Relaxed structures: Al2TiO5

Biaxial strain was applied to Al2TiO5 in the (100) plane. Positive strain is tensile. The atoms and the rest of the lattice relaxed, so that the only stress is the imposed one.

Al2TiO5 (Cmcm), -0.75% biaxial strain in the (100) plane, relaxed in r2SCAN:
{"group": "Cmcm", "cell": {"a": 3.615, "b": 9.277, "c": 9.598}, "sites": [["Al", "8f", 0, 0.141, 0.5563], ["O", "4c", 0, 0.2351, 0.75], ["O", "8f", 0, 0.0447, 0.1173], ["O", "8f", 0, 0.3134, 0.0659], ["Ti", "4c", 0, 0.1859, 0.25]]}

Al2TiO5 (Cmcm), -0.75% biaxial strain in the (100) plane, relaxed in PBEsol:
{"group": "Cmcm", "cell": {"a": 3.627, "b": 9.29, "c": 9.569}, "sites": [["Al", "8f", 0, 0.1412, 0.5566], ["O", "4c", 0, 0.235, 0.75], ["O", "8f", 0, 0.0449, 0.1179], ["O", "8f", 0, 0.3134, 0.0661], ["Ti", "4c", 0, 0.1867, 0.25]]}

Al2TiO5 (Cmcm), +0.75% biaxial strain in the (100) plane, relaxed in r2SCAN:
{"group": "Cmcm", "cell": {"a": 3.569, "b": 9.417, "c": 9.743}, "sites": [["Al", "8f", 0, 0.14, 0.5551], ["O", "4c", 0, 0.2371, 0.75], ["O", "8f", 0, 0.0442, 0.1167], ["O", "8f", 0, 0.3116, 0.0671], ["Ti", "4c", 0, 0.1823, 0.25]]}

Al2TiO5 (Cmcm), +0.75% biaxial strain in the (100) plane, relaxed in PBEsol:
{"group": "Cmcm", "cell": {"a": 3.581, "b": 9.43, "c": 9.713}, "sites": [["Al", "8f", 0, 0.1403, 0.5556], ["O", "4c", 0, 0.2368, 0.75], ["O", "8f", 0, 0.0444, 0.1173], ["O", "8f", 0, 0.3114, 0.0673], ["Ti", "4c", 0, 0.1831, 0.25]]}

Al2TiO5 (Cmcm), +1.5% biaxial strain in the (100) plane, relaxed in r2SCAN:
{"group": "Cmcm", "cell": {"a": 3.547, "b": 9.487, "c": 9.816}, "sites": [["Al", "8f", 0, 0.1395, 0.5543], ["O", "4c", 0, 0.2385, 0.75], ["O", "8f", 0, 0.0439, 0.1164], ["O", "8f", 0, 0.3108, 0.0676], ["Ti", "4c", 0, 0.1804, 0.25]]}

Al2TiO5 (Cmcm), +1.5% biaxial strain in the (100) plane, relaxed in PBEsol:
{"group": "Cmcm", "cell": {"a": 3.559, "b": 9.501, "c": 9.786}, "sites": [["Al", "8f", 0, 0.1398, 0.5549], ["O", "4c", 0, 0.2381, 0.75], ["O", "8f", 0, 0.0442, 0.117], ["O", "8f", 0, 0.3105, 0.0679], ["Ti", "4c", 0, 0.1813, 0.25]]}

Al2TiO5 (Cmcm), +1.5% biaxial strain in the (100) plane, other dimensions held, relaxed in r2SCAN:
{"group": "Cmcm", "cell": {"a": 3.592, "b": 9.487, "c": 9.816}, "sites": [["Al", "8f", 0, 0.1403, 0.5546], ["O", "4c", 0, 0.2395, 0.75], ["O", "8f", 0, 0.0438, 0.1164], ["O", "8f", 0, 0.3107, 0.0673], ["Ti", "4c", 0, 0.1806, 0.25]]}

Al2TiO5 (Cmcm), +1.5% biaxial strain in the (100) plane, other dimensions held, relaxed in PBEsol:
{"group": "Cmcm", "cell": {"a": 3.604, "b": 9.501, "c": 9.786}, "sites": [["Al", "8f", 0, 0.1406, 0.5552], ["O", "4c", 0, 0.2391, 0.75], ["O", "8f", 0, 0.0441, 0.117], ["O", "8f", 0, 0.3104, 0.0676], ["Ti", "4c", 0, 0.1815, 0.25]]}
